Relaxed structures: BaSrBi6

A uniaxial stress strained BaSrBi6 along [100]. Positive strain is tensile. The atoms and the rest of the lattice relaxed, so that the only stress is the imposed one.

BaSrBi6 (P4/mmm), -1% uniaxial strain along [100], relaxed in PBEsol (VASP):
{"group": "Pmmm", "cell": {"a": 4.956, "b": 5.027, "c": 10.225}, "sites": [["Ba", "1a", 0, 0, 0], ["Bi", "1f", 0.5, 0.5, 0], ["Bi", "1h", 0.5, 0.5, 0.5], ["Bi", "2r", 0, 0.5, 0.2548], ["Bi", "2s", 0.5, 0, 0.2555], ["Sr", "1c", 0, 0, 0.5]]}

BaSrBi6 (P4/mmm), -2% uniaxial strain along [100], relaxed in PBEsol (VASP):
{"group": "Pmmm", "cell": {"a": 4.906, "b": 5.05, "c": 10.267}, "sites": [["Ba", "1a", 0, 0, 0], ["Bi", "1f", 0.5, 0.5, 0], ["Bi", "1h", 0.5, 0.5, 0.5], ["Bi", "2r", 0, 0.5, 0.2544], ["Bi", "2s", 0.5, 0, 0.2558], ["Sr", "1c", 0, 0, 0.5]]}

BaSrBi6 (P4/mmm), -3% uniaxial strain along [100], relaxed in PBEsol (VASP):
{"group": "Pmmm", "cell": {"a": 4.856, "b": 5.075, "c": 10.307}, "sites": [["Ba", "1a", 0, 0, 0], ["Bi", "1f", 0.5, 0.5, 0], ["Bi", "1h", 0.5, 0.5, 0.5], ["Bi", "2r", 0, 0.5, 0.254], ["Bi", "2s", 0.5, 0, 0.2562], ["Sr", "1c", 0, 0, 0.5]]}

BaSrBi6 (P4/mmm), -3% uniaxial strain along [100], other dimensions held, relaxed in PBEsol (VASP):
{"group": "Pmmm", "cell": {"a": 4.856, "b": 5.006, "c": 10.181}, "sites": [["Ba", "1a", 0, 0, 0], ["Bi", "1f", 0.5, 0.5, 0], ["Bi", "1h", 0.5, 0.5, 0.5], ["Bi", "2r", 0, 0.5, 0.2542], ["Bi", "2s", 0.5, 0, 0.2556], ["Sr", "1c", 0, 0, 0.5]]}
